Trigonal Sb2ScAlO6 from first principles

This crystal was derived from BiAlO3 (R3c) by replacing Bi by Sb, then replacing 50% of the Al by Sc in an ordered pattern.

Structure relaxed by r2SCAN in our DFT code. Also run on that structure: the hybrid HSE06 (VASP). Relaxed separately: PBEsol (our DFT code).

Computing times, on virtual CPUs of a shared Intel Xeon server
Method | k-points | One run
r2SCAN (our DFT code) | 7×7×7 | 2 min on 1 CPU
PBEsol (our DFT code) | 7×7×7 | 64 s on 1 CPU
HLE17 (VASP) | 7×7×7 | not given
r2SCAN+rVV10 (our DFT code) | 7×7×7 | 59 s on 1 CPU
SCAN0 (VASP) | 4×4×4 | not given
HSE06 (VASP) | 4×4×4 | not given
HSE06+BSE (VASP) | 6×6×6 | not given
One run is the wall time to compute the 10-atom cell from scratch, at fixed geometry with those k-points, plus any analysis of its bands, orbitals and charges, which differs between methods. The time of a method with +BSE in its name includes its semilocal bands and screening, but not the run whose gap it borrows.

Spin-orbit coupling is left out of the properties listed below, though the crystal holds Sb.

The crystal is trigonal (R3m). Its primitive cell in extended XYZ format, in Å:
10
Lattice="-2.8059 -4.86 0 2.8059 -4.86 0 -2.8059 1.62 4.7759" pbc="T T T"
O -1.259 -3.967 3.036
O -1.358 -7.264 0.774
O -2.806 -6.646 3.036
O 0 -4.912 0.774
O -4.353 -3.967 3.036
O -1.448 -2.404 0.774
Sc -2.806 -4.86 3.934
Al 0 -3.24 1.617
Sb 0 -6.48 2.076
Sb 0 -3.24 4.447

Sc has 6 O at 2.00 to 2.25 Å; Al has 6 O at 1.87 to 2.03 Å; Sb has 3 O at 2.03 to 2.04 Å.

At 0 K, r2SCAN finds no imaginary vibration at the zone centre, though local-orbital LDA in the program CP2K finds it unstable, with imaginary vibration at the zone centre (down to 59i cm⁻¹). Its r2SCAN energy of mixing from SbAlO3 and SbScO3 in the R3m structure is +13 meV/atom.

Property | r2SCAN | HSE06 | PBEsol
Band gap (eV) | 3.72 | 4.41 | 3.10
Formation energy (eV/atom) | −2.391 | n/a | −2.268
Volume per atom (Å³) | 13.03 | n/a | 12.82
Mean static permittivity | 13.0 | n/a | 15.3
Bulk modulus (GPa) | n/a | n/a | 99
Harmonic-mean electron mass (m_e) | 0.518 | n/a | 0.497

HLE17 in the program VASP disagrees on the harmonic-mean electron mass, giving 0.657 m_e. Excitons were added by the Bethe-Salpeter equation (HSE06+BSE, in VASP), on PBEsol bands moved rigidly to the gap of HSE06. The equation's k-mesh and limited bands can put its refractive index 5% off, or 10% near the absorption edge. HSE06's gap is often 1 to 3 eV too narrow in a wide-gap crystal, and about 1 eV in a thin film, which puts the excitons too low by as much, and an index up to 15% too high. In HSE06+BSE, the mean refractive index at 589 nm is 2.34.